Relaxed structures: WMo5N3

In WMo5N3, every Mo atom was replaced by Ti, V or Ru. Each began in the structure of WMo5N3, and the atoms and the lattice relaxed within its symmetry.

WMo5N3 (P3m1), relaxed in vdW-DF2 (VASP):
{"group": "P3m1", "cell": {"a": 2.954, "c": 15.414}, "sites": [["Mo", "1a", 0, 0, 0.0911], ["Mo", "1b", "1/3", "2/3", 0.242], ["Mo", "1b", "1/3", "2/3", 0.7593], ["Mo", "1c", "2/3", "1/3", 0.4235], ["Mo", "1c", "2/3", "1/3", 0.9095], ["N", "1a", 0, 0, 0.3331], ["N", "1b", "1/3", "2/3", 0.0005], ["N", "1c", "2/3", "1/3", 0.6661], ["W", "1a", 0, 0, 0.5749]]}

WTi5N3 (P3m1), relaxed in PBEsol (our DFT code):
{"group": "P3m1", "cell": {"a": 2.989, "c": 14.095}, "sites": [["N", "1a", 0, 0, 0.3336], ["N", "1b", "1/3", "2/3", 0.9997], ["N", "1c", "2/3", "1/3", 0.6683], ["Ti", "1a", 0, 0, 0.0784], ["Ti", "1b", "1/3", "2/3", 0.2552], ["Ti", "1b", "1/3", "2/3", 0.7458], ["Ti", "1c", "2/3", "1/3", 0.4151], ["Ti", "1c", "2/3", "1/3", 0.9206], ["W", "1a", 0, 0, 0.5833]]}

WTi5N3 (P3m1), relaxed in vdW-DF2 (VASP):
{"group": "P3m1", "cell": {"a": 3.054, "c": 14.578}, "sites": [["N", "1a", 0, 0, 0.3324], ["N", "1b", "1/3", "2/3", 0.0002], ["N", "1c", "2/3", "1/3", 0.67], ["Ti", "1a", 0, 0, 0.0799], ["Ti", "1b", "1/3", "2/3", 0.253], ["Ti", "1b", "1/3", "2/3", 0.7488], ["Ti", "1c", "2/3", "1/3", 0.4149], ["Ti", "1c", "2/3", "1/3", 0.9201], ["W", "1a", 0, 0, 0.5808]]}

WTi5N3 (P3m1), relaxed in r2SCAN+SOC (our DFT code):
{"group": "P3m1", "cell": {"a": 2.998, "c": 14.268}, "sites": [["N", "1a", 0, 0, 0.3335], ["N", "1b", "1/3", "2/3", 0.9997], ["N", "1c", "2/3", "1/3", 0.6688], ["Ti", "1a", 0, 0, 0.0786], ["Ti", "1b", "1/3", "2/3", 0.2549], ["Ti", "1b", "1/3", "2/3", 0.7463], ["Ti", "1c", "2/3", "1/3", 0.4154], ["Ti", "1c", "2/3", "1/3", 0.9205], ["W", "1a", 0, 0, 0.5824]]}

WTi5N3 (P3m1), relaxed in HSE06 (our DFT code):
{"group": "P3m1", "cell": {"a": 2.992, "c": 14.14}, "sites": [["N", "1a", 0, 0, 0.3333], ["N", "1b", "1/3", "2/3", 0.9996], ["N", "1c", "2/3", "1/3", 0.6693], ["Ti", "1a", 0, 0, 0.0772], ["Ti", "1b", "1/3", "2/3", 0.2556], ["Ti", "1b", "1/3", "2/3", 0.7455], ["Ti", "1c", "2/3", "1/3", 0.4151], ["Ti", "1c", "2/3", "1/3", 0.9209], ["W", "1a", 0, 0, 0.5833]]}

WV5N3 (P3m1), unstable to distortion according to a learned potential, relaxed in PBEsol (our DFT code):
{"group": "P3m1", "cell": {"a": 2.821, "c": 13.795}, "sites": [["N", "1a", 0, 0, 0.3274], ["N", "1b", "1/3", "2/3", 0.0032], ["N", "1c", "2/3", "1/3", 0.6729], ["V", "1a", 0, 0, 0.0835], ["V", "1b", "1/3", "2/3", 0.2468], ["V", "1b", "1/3", "2/3", 0.7605], ["V", "1c", "2/3", "1/3", 0.4084], ["V", "1c", "2/3", "1/3", 0.9223], ["W", "1a", 0, 0, 0.5749]]}

WV5N3 (P3m1), unstable to distortion according to a learned potential, relaxed in vdW-DF2 (VASP):
{"group": "P3m1", "cell": {"a": 2.894, "c": 14.284}, "sites": [["N", "1a", 0, 0, 0.3273], ["N", "1b", "1/3", "2/3", 0.0034], ["N", "1c", "2/3", "1/3", 0.6727], ["V", "1a", 0, 0, 0.0848], ["V", "1b", "1/3", "2/3", 0.2455], ["V", "1b", "1/3", "2/3", 0.7621], ["V", "1c", "2/3", "1/3", 0.4091], ["V", "1c", "2/3", "1/3", 0.9214], ["W", "1a", 0, 0, 0.5737]]}

WV5N3 (P3m1), unstable to distortion according to a learned potential, relaxed in r2SCAN+SOC (our DFT code):
{"group": "P3m1", "cell": {"a": 2.827, "c": 13.946}, "sites": [["N", "1a", 0, 0, 0.3275], ["N", "1b", "1/3", "2/3", 0.0033], ["N", "1c", "2/3", "1/3", 0.6724], ["V", "1a", 0, 0, 0.0842], ["V", "1b", "1/3", "2/3", 0.2463], ["V", "1b", "1/3", "2/3", 0.7612], ["V", "1c", "2/3", "1/3", 0.4088], ["V", "1c", "2/3", "1/3", 0.922], ["W", "1a", 0, 0, 0.5744]]}

WV5N3 (P3m1), unstable to distortion according to a learned potential, relaxed in HSE06 (our DFT code):
{"group": "P3m1", "cell": {"a": 2.813, "c": 13.792}, "sites": [["N", "1a", 0, 0, 0.3268], ["N", "1b", "1/3", "2/3", 0.0043], ["N", "1c", "2/3", "1/3", 0.6721], ["V", "1a", 0, 0, 0.0842], ["V", "1b", "1/3", "2/3", 0.2466], ["V", "1b", "1/3", "2/3", 0.7616], ["V", "1c", "2/3", "1/3", 0.4069], ["V", "1c", "2/3", "1/3", 0.9237], ["W", "1a", 0, 0, 0.5738]]}

WRu5N3 (P3m1), unstable to distortion according to a learned potential, relaxed in PBEsol (our DFT code):
{"group": "P3m1", "cell": {"a": 2.783, "c": 14.808}, "sites": [["N", "1a", 0, 0, 0.3292], ["N", "1b", "1/3", "2/3", 0.9993], ["N", "1c", "2/3", "1/3", 0.6641], ["Ru", "1a", 0, 0, 0.093], ["Ru", "1b", "1/3", "2/3", 0.2418], ["Ru", "1b", "1/3", "2/3", 0.763], ["Ru", "1c", "2/3", "1/3", 0.4296], ["Ru", "1c", "2/3", "1/3", 0.9074], ["W", "1a", 0, 0, 0.5725]]}

WRu5N3 (P3m1), unstable to distortion according to a learned potential, relaxed in vdW-DF2 (VASP):
{"group": "P3m1", "cell": {"a": 2.874, "c": 15.801}, "sites": [["N", "1a", 0, 0, 0.3128], ["N", "1b", "1/3", "2/3", 0.9936], ["N", "1c", "2/3", "1/3", 0.6687], ["Ru", "1a", 0, 0, 0.0904], ["Ru", "1b", "1/3", "2/3", 0.2346], ["Ru", "1b", "1/3", "2/3", 0.7662], ["Ru", "1c", "2/3", "1/3", 0.4464], ["Ru", "1c", "2/3", "1/3", 0.907], ["W", "1a", 0, 0, 0.5802]]}

WRu5N3 (P3m1), unstable to distortion according to a learned potential, relaxed in r2SCAN+SOC (our DFT code):
{"group": "P3m1", "cell": {"a": 2.805, "c": 14.829}, "sites": [["N", "1a", 0, 0, 0.3285], ["N", "1b", "1/3", "2/3", 0.9993], ["N", "1c", "2/3", "1/3", 0.6636], ["Ru", "1a", 0, 0, 0.0929], ["Ru", "1b", "1/3", "2/3", 0.2423], ["Ru", "1b", "1/3", "2/3", 0.7634], ["Ru", "1c", "2/3", "1/3", 0.4299], ["Ru", "1c", "2/3", "1/3", 0.9078], ["W", "1a", 0, 0, 0.5722]]}

WRu5N3 (P3m1), unstable to distortion according to a learned potential, relaxed in HSE06 (our DFT code):
{"group": "P3m1", "cell": {"a": 2.815, "c": 14.473}, "sites": [["N", "1a", 0, 0, 0.3295], ["N", "1b", "1/3", "2/3", 0.9998], ["N", "1c", "2/3", "1/3", 0.6661], ["Ru", "1a", 0, 0, 0.0916], ["Ru", "1b", "1/3", "2/3", 0.2448], ["Ru", "1b", "1/3", "2/3", 0.7593], ["Ru", "1c", "2/3", "1/3", 0.4281], ["Ru", "1c", "2/3", "1/3", 0.9096], ["W", "1a", 0, 0, 0.5712]]}

WTi5N3 (P3m1), held on the lattice of WMo5N3, relaxed in r2SCAN (our DFT code):
{"group": "P3m1", "cell": {"a": 2.879, "c": 15.007}, "sites": [["N", "1a", 0, 0, 0.3334], ["N", "1b", "1/3", "2/3", 0.0005], ["N", "1c", "2/3", "1/3", 0.6677], ["Ti", "1a", 0, 0, 0.0803], ["Ti", "1b", "1/3", "2/3", 0.2528], ["Ti", "1b", "1/3", "2/3", 0.7526], ["Ti", "1c", "2/3", "1/3", 0.4143], ["Ti", "1c", "2/3", "1/3", 0.9199], ["W", "1a", 0, 0, 0.5785]]}

WTi5N3 (P3m1), held on the lattice of WMo5N3, relaxed in PBEsol (our DFT code):
{"group": "P3m1", "cell": {"a": 2.873, "c": 14.825}, "sites": [["N", "1a", 0, 0, 0.3338], ["N", "1b", "1/3", "2/3", 0.0002], ["N", "1c", "2/3", "1/3", 0.6679], ["Ti", "1a", 0, 0, 0.08], ["Ti", "1b", "1/3", "2/3", 0.2534], ["Ti", "1b", "1/3", "2/3", 0.7502], ["Ti", "1c", "2/3", "1/3", 0.4146], ["Ti", "1c", "2/3", "1/3", 0.9201], ["W", "1a", 0, 0, 0.5799]]}

WTi5N3 (P3m1), held on the lattice of WMo5N3, relaxed in vdW-DF2 (VASP):
{"group": "P3m1", "cell": {"a": 2.954, "c": 15.414}, "sites": [["N", "1a", 0, 0, 0.3327], ["N", "1b", "1/3", "2/3", 0.0011], ["N", "1c", "2/3", "1/3", 0.6678], ["Ti", "1a", 0, 0, 0.0811], ["Ti", "1b", "1/3", "2/3", 0.252], ["Ti", "1b", "1/3", "2/3", 0.7543], ["Ti", "1c", "2/3", "1/3", 0.4138], ["Ti", "1c", "2/3", "1/3", 0.92], ["W", "1a", 0, 0, 0.5772]]}

WTi5N3 (P3m1), held on the lattice of WMo5N3, relaxed in r2SCAN+SOC (our DFT code):
{"group": "P3m1", "cell": {"a": 2.879, "c": 15.014}, "sites": [["N", "1a", 0, 0, 0.3334], ["N", "1b", "1/3", "2/3", 0.0005], ["N", "1c", "2/3", "1/3", 0.6676], ["Ti", "1a", 0, 0, 0.0804], ["Ti", "1b", "1/3", "2/3", 0.2528], ["Ti", "1b", "1/3", "2/3", 0.7527], ["Ti", "1c", "2/3", "1/3", 0.4142], ["Ti", "1c", "2/3", "1/3", 0.9199], ["W", "1a", 0, 0, 0.5785]]}

WTi5N3 (P3m1), held on the lattice of WMo5N3, relaxed in HSE06 (our DFT code):
{"group": "P3m1", "cell": {"a": 2.86, "c": 14.921}, "sites": [["N", "1a", 0, 0, 0.3332], ["N", "1b", "1/3", "2/3", 0.0002], ["N", "1c", "2/3", "1/3", 0.6685], ["Ti", "1a", 0, 0, 0.0788], ["Ti", "1b", "1/3", "2/3", 0.2533], ["Ti", "1b", "1/3", "2/3", 0.7532], ["Ti", "1c", "2/3", "1/3", 0.4137], ["Ti", "1c", "2/3", "1/3", 0.9201], ["W", "1a", 0, 0, 0.5789]]}
